Relaxed structures: TaMoSe4

A uniaxial stress strained TaMoSe4 along [11-20]. Positive strain is tensile. The atoms and the rest of the lattice relaxed, so that the only stress is the imposed one.

TaMoSe4 (P-6m2), +1% uniaxial strain along [11-20], relaxed in PBE+D3(BJ) (VASP):
{"group": "Amm2", "cell": {"a": 12.643, "b": 3.385, "c": 5.793}, "sites": [["Mo", "2a", 0, 0, 0.3335], ["Se", "4c", 0.13, 0, 0.6677], ["Se", "4c", 0.3653, 0, 0.3323], ["Ta", "2b", 0.5, 0, 0.6665]]}

TaMoSe4 (P-6m2), +2% uniaxial strain along [11-20], relaxed in PBE+D3(BJ) (VASP):
{"group": "Amm2", "cell": {"a": 12.629, "b": 3.419, "c": 5.776}, "sites": [["Mo", "2a", 0, 0, 0.3345], ["Se", "4c", 0.1298, 0, 0.6695], ["Se", "4c", 0.3655, 0, 0.3305], ["Ta", "2b", 0.5, 0, 0.6656]]}

TaMoSe4 (P-6m2), +3% uniaxial strain along [11-20], relaxed in PBE+D3(BJ) (VASP):
{"group": "Amm2", "cell": {"a": 12.616, "b": 3.452, "c": 5.758}, "sites": [["Mo", "2a", 0, 0, 0.3338], ["Se", "4c", 0.1296, 0, 0.6697], ["Se", "4c", 0.3657, 0, 0.3302], ["Ta", "2b", 0.5, 0, 0.6663]]}

TaMoSe4 (P-6m2), +3% uniaxial strain along [11-20], other dimensions held, relaxed in PBE+D3(BJ) (VASP):
{"group": "Amm2", "cell": {"a": 12.661, "b": 3.452, "c": 5.805}, "sites": [["Mo", "2a", 0, 0, 0.3345], ["Se", "4c", 0.1289, 0, 0.6698], ["Se", "4c", 0.3664, 0, 0.3302], ["Ta", "2b", 0.5, 0, 0.6656]]}
